Crystal record: Ce3Tl3Se2STe3 (Cm)

This crystal was modelled from LaTlSeTe (R3m) by replacing 33.3% of the Se by S in an ordered pattern, then replacing La by Ce.

Method
The geometry is from PBEsol (our DFT code, 420 eV cutoff) under symmetry constraints. Values from the hybrid HSE06 (our DFT code) and the machine-learned potential PET-OMat-S follow a separate relaxation.

Computing times, on virtual CPUs of a shared AMD EPYC server
Method | k-points | One run
PBEsol (our DFT code) | 4×4×3 | 64 s on 16 CPUs
r2SCAN (VASP) | 4×4×3 | not given
HSE06 (our DFT code) | 2×2×2 | 7.8 min on 16 CPUs
PET-OMat-S | n/a | under 1 s on 1 CPU
One run is the wall time to compute the 12-atom cell from scratch, at fixed geometry with those k-points, plus any analysis of its bands, orbitals and charges, which differs between methods. Semilocal runs correct the energies, forces and stresses of HSE06 (our DFT code) for a coarse k-mesh, and a single run's time leaves them out.

Spin-orbit coupling is left out of the properties listed below, though the crystal holds Te and Tl. The formation energy's elemental references include the S8 molecule. PBEsol: Without U the 4f levels lie too near the Fermi level. The HSE06 k-mesh is coarse, which can put its gap about 0.1 eV off. Bulk Ce3Tl3Se2STe3 was computed with parallel spins. At its relaxed geometry under PBEsol, one antiparallel start ends about 30 meV per magnetic atom higher, and no other order was tried.

Properties
Property | PBEsol | HSE06 | PET-OMat-S
Band gap (eV) | 0.02 | 1.95 | n/a
Formation energy (eV/atom) | −1.085 | −1.654 | −1.197
Spin moment per atom (μB) | 0.25 | 0.25 | n/a
Volume per atom (Å³) | 31.61 | 34.26 | 34.44

The PBEsol gap is so narrow that the bands may be crossed or inverted. OFR2 in the program VASP has no result, as it failed a test of convergence.

Stability
At 0 K, PET-OMat-S finds no imaginary vibration at the zone centre.

Structure
Monoclinic, Cm (No. 8), with a = 7.516 Å, b = 13.017 Å, c = 8.151 Å, β = 107.9°
S 2a (0.900, 0, 0.696)
Se 4b (0.406, 0.1660, 0.719)
Te 2a (0.426, 0, 0.280), 4b (0.427, 0.3304, 0.281)
Ce 4b (0.179, 0.3362, 0.529), 2a (0.170, 0, 0.526)
Tl 4b (0.163, 0.1645, 0.996), 2a (0.670, 0, 0.000)